Relaxed structures: V2MnPd6

Films of V2MnPd6 were cut with (001) or (100) faces. Each has the bulk's composition, and bare surfaces. Indices refer to the conventional cell of the ordered crystal (C2/m). The in-plane lattice was held at the bulk's, and all atoms relaxed.

V2MnPd6 (C2/m), spin-polarized, relaxed in PBEsol (VASP) (doubtful):
{"group": "C2/m", "cell": {"a": 8.542, "b": 3.816, "c": 8.087, "beta": 108.01}, "sites": [["Mn", "2a", 0, 0, 0], ["Pd", "4i", 0.0005, 0, 0.3203], ["Pd", "4i", 0.165, 0.5, 0.8967], ["Pd", "4i", 0.1687, 0.5, 0.5587], ["V", "4i", 0.1708, 0.5, 0.2284]]}

The (001) surface of V2MnPd6 (C2/m), 7.7 Å film, spin-polarized, relaxed in r2SCAN (VASP):
9
Lattice="3.9242 0 0 -1.9621 4.2903 0 0 0 19.7856" pbc="T T F"
Pd 1.962 0.187 6.483
Pd 0 1.934 7.37
V 1.962 3.621 7.907
Pd 1.962 0.942 9.107
Mn 0 2.513 9.893
Pd 1.962 4.085 10.679
V 1.962 1.406 11.879
Pd 0 3.093 12.415
Pd 0 0.549 13.302

The (001) surface of V2MnPd6 (C2/m), 7.7 Å film, spin-polarized, relaxed in PBEsol (VASP) (doubtful):
9
Lattice="3.8162 0 0 -1.9081 4.2712 0 0 0 19.7856" pbc="T T F"
Pd 0 4.245 6.58
Pd 0 1.745 7.439
V 1.908 3.381 8.111
Pd 1.908 0.868 9.122
Mn 0 2.502 9.893
Pd 1.908 4.136 10.663
V 1.908 1.623 11.675
Pd 0 3.26 12.347
Pd 0 0.759 13.205

The (100) surface of V2MnPd6 (C2/m), 8.1 Å film, spin-polarized, relaxed in r2SCAN (VASP):
18
Lattice="3.9242 0 0 0 8.2072 0 0 0 19.8355" pbc="T T F"
Pd 0 2.578 6.498
V 0 5.145 6.501
Pd 0 7.823 6.719
Pd 1.962 4.074 7.715
Pd 1.962 1.196 7.906
Mn 1.962 6.739 7.912
Pd 0 2.759 9.216
Pd 0 5.524 9.199
V 0 0.126 9.362
V 1.962 4.057 10.473
Pd 1.962 1.423 10.619
Pd 1.962 6.865 10.636
Pd 0 2.986 11.929
Mn 0 5.651 11.923
Pd 0 0.108 12.121
Pd 1.962 4.566 13.116
Pd 1.962 1.604 13.337
V 1.962 7.244 13.334

The (100) surface of V2MnPd6 (C2/m), 8.1 Å film, spin-polarized, relaxed in PBEsol (VASP) (doubtful):
18
Lattice="3.8162 0 0 0 8.0868 0 0 0 19.8355" pbc="T T F"
Pd 0 2.799 6.541
Pd 0 7.97 6.619
V 0 5.445 6.765
Mn 1.908 6.759 7.823
Pd 1.908 1.317 7.887
Pd 1.908 4.131 7.856
V 0 0.058 9.194
Pd 0 2.745 9.266
Pd 0 5.483 9.259
Pd 1.908 1.375 10.569
V 1.908 4.063 10.641
Pd 1.908 6.725 10.577
Pd 0 2.804 11.949
Mn 0 5.448 12.013
Pd 0 8.076 11.98
V 1.908 6.763 13.071
Pd 1.908 4.238 13.217
Pd 1.908 1.322 13.294
